Relaxed structures: In2GaAlO6

The amount of F in In2GaAlO6 was varied, by putting it in place of one O atom (next to 3 Al) in cells of 30 and 10 atoms. In each cell the atoms and the lattice relaxed.

In2GaAlO6 (P-6m2), relaxed in LDA (GPAW):
{"group": "P-6m2", "cell": {"a": 3.278, "c": 11.855}, "sites": [["Al", "1a", 0, 0, 0], ["Ga", "1d", "1/3", "2/3", 0.5], ["In", "2i", "2/3", "1/3", 0.2453], ["O", "1e", "2/3", "1/3", 0], ["O", "1f", "2/3", "1/3", 0.5], ["O", "2g", 0, 0, 0.157], ["O", "2h", "1/3", "2/3", 0.3334]]}

F substituting for O (next to 3 Al) in In2GaAlO6 (P-6m2), 5.56% F, relaxed in r2SCAN (VASP):
{"group": "P-62m", "cell": {"a": 5.782, "c": 11.922}, "sites": [["Al", "3f", 0, 0.3597, 0], ["F", "1a", 0, 0, 0], ["Ga", "3g", 0, 0.6656, 0.5], ["In", "2e", 0, 0, 0.2502], ["In", "4h", "1/3", "2/3", 0.2462], ["O", "1b", 0, 0, 0.5], ["O", "2c", "1/3", "2/3", 0], ["O", "2d", "1/3", "2/3", 0.5], ["O", "6i", 0, 0.3272, 0.1513], ["O", "6i", 0, 0.6647, 0.3322]]}

F substituting for O (next to 3 Al) in In2GaAlO6 (P-6m2), 5.56% F, relaxed in PBEsol (Quantum ESPRESSO):
{"group": "P-62m", "cell": {"a": 5.775, "c": 11.913}, "sites": [["Al", "3f", 0, 0.3589, 0], ["F", "1a", 0, 0, 0], ["Ga", "3g", 0, 0.6655, 0.5], ["In", "2e", 0, 0, 0.2509], ["In", "4h", "1/3", "2/3", 0.2463], ["O", "1b", 0, 0, 0.5], ["O", "2c", "1/3", "2/3", 0], ["O", "2d", "1/3", "2/3", 0.5], ["O", "6i", 0, 0.3271, 0.1523], ["O", "6i", 0, 0.6646, 0.3319]]}

F substituting for O (next to 3 Al) in In2GaAlO6 (P-6m2), 5.56% F, relaxed in LDA (CP2K):
{"group": "P-62m", "cell": {"a": 5.753, "c": 11.825}, "sites": [["Al", "3f", 0, 0.3601, 0], ["F", "1a", 0, 0, 0], ["Ga", "3g", 0, 0.6656, 0.5], ["In", "2e", 0, 0, 0.2501], ["In", "4h", "1/3", "2/3", 0.2457], ["O", "1b", 0, 0, 0.5], ["O", "2c", "1/3", "2/3", 0], ["O", "2d", "1/3", "2/3", 0.5], ["O", "6i", 0, 0.3275, 0.1515], ["O", "6i", 0, 0.6648, 0.3319]]}

F substituting for O (next to 3 Al) in In2GaAlO6 (P-6m2), 16.7% F, relaxed in r2SCAN (VASP):
10
Lattice="0 2.9557 1.7065 0 0 -3.413 -11.8716 0 0" pbc="T T T"
O -10.104 0.985 -1.707
O -1.768 0.985 -1.707
Al 0 0.985 -1.707
In -8.874 0 0
O -5.936 0 0
In -2.997 0 0
F 0 0 0
O -7.932 1.97 0
Ga -5.936 1.97 0
O -3.939 1.97 0

F substituting for O (next to 3 Al) in In2GaAlO6 (P-6m2), 16.7% F, relaxed in PBEsol (Quantum ESPRESSO):
10
Lattice="0 2.9514 1.704 0 0 -3.4079 -11.8533 0 0" pbc="T T T"
O -10.07 0.984 -1.704
O -1.783 0.984 -1.704
Al 0 0.984 -1.704
In -8.86 0 0
O -5.927 0 0
In -2.994 0 0
F 0 0 0
O -7.926 1.968 0
Ga -5.927 1.968 0
O -3.928 1.968 0

F substituting for O (next to 3 Al) in In2GaAlO6 (P-6m2), 16.7% F, relaxed in LDA (GPAW):
10
Lattice="0 2.9291 1.6911 0 0 -3.3822 -11.7616 0 0" pbc="T T T"
O -9.986 0.976 -1.691
O -1.776 0.976 -1.691
Al 0 0.976 -1.691
In -8.797 0 0
O -5.881 0 0
In -2.964 0 0
F 0 0 0
O -7.882 1.953 0
Ga -5.881 1.953 0
O -3.88 1.953 0
